Computed properties of Y3Pt2PdIn2Sn (Amm2)

The starting structure is a calculated one from the Open Quantum Materials Database.

How was it computed?
VASP relaxed the cell in r2SCAN, with PBE PAW potentials (Y_sv, Pd, In_d, Sn_d, Pt), a 450 eV cutoff, Gaussian smearing of 0.1 eV. A copy was also relaxed with PBEsol (GPAW) and the machine-learned potential PET-OMat-S.

Computing times, on virtual CPUs of a shared Intel Xeon server
Method | k-points | One run
r2SCAN (VASP) | 9×5×5 | not given
PBEsol (GPAW) | 9×5×5 | 2.1 min on 6 CPUs
mBEEF (VASP) | 9×5×5 | not given
PET-OMat-S | n/a | under 1 s on 1 CPU
One run is the wall time to compute the 9-atom cell from scratch, at fixed geometry with those k-points, plus any analysis of its bands, orbitals and charges, which differs between methods.

The density of states is a broadened average over interpolated bands, and can be 20% or more from the value at the Fermi level itself.

Where are the atoms?
data_Y3Pt2PdIn2Sn
_symmetry_space_group_name_H-M 'Amm2'
_symmetry_Int_Tables_number 38
_cell_length_a 3.806
_cell_length_b 13.26
_cell_length_c 7.71
_cell_angle_alpha 90
_cell_angle_beta 90
_cell_angle_gamma 90
loop_
_atom_site_label
_atom_site_fract_x
_atom_site_fract_y
_atom_site_fract_z
Y1 0 0 0.0003
Y2 0 0.206 0.39
Pd1 0 0 0.5871
In1 0.5 0.3704 0.2245
Sn1 0.5 0 0.3327
Pt1 0.5 0.1663 0.0937

What does the calculation predict?
Method | Formation energy (eV/atom) | Volume per atom (Å³) | Bulk modulus (GPa) | Density of states at E_F (states/eV per atom)
r2SCAN | −1.113 | 21.62 | n/a | 0.43
PBEsol | −1.039 | 20.94 | n/a | 0.46
PET-OMat-S | −1.004 | 21.93 | 94 | n/a

It has no band gap in r2SCAN. With 12×7×7 k-points in place of 9×5×5, r2SCAN gives a density of states at E_F of 0.47 states/eV per atom.

What is known of its stability?
At 0 K, PET-OMat-S finds no imaginary vibration in a supercell of 18 atoms.